Relaxed structures: HfPtSi

In HfPtSi, every Pt atom was replaced by Ni or Pd. Each began in the structure of HfPtSi, and the atoms and the lattice relaxed within its symmetry.

HfNiSi (Pnma), relaxed in PBEsol (VASP):
{"group": "Pnma", "cell": {"a": 6.362, "b": 3.754, "c": 7.151}, "sites": [["Hf", "4c", 0.0171, 0.25, 0.8147], ["Ni", "4c", 0.1405, 0.25, 0.4383], ["Si", "4c", 0.2276, 0.75, 0.6148]]}

HfNiSi (Pnma), held on the lattice of HfPtSi, relaxed in PBEsol (VASP):
{"group": "Pnma", "cell": {"a": 6.519, "b": 3.869, "c": 7.494}, "sites": [["Hf", "4c", 0.0186, 0.25, 0.8136], ["Ni", "4c", 0.1381, 0.25, 0.4387], ["Si", "4c", 0.2283, 0.75, 0.6134]]}
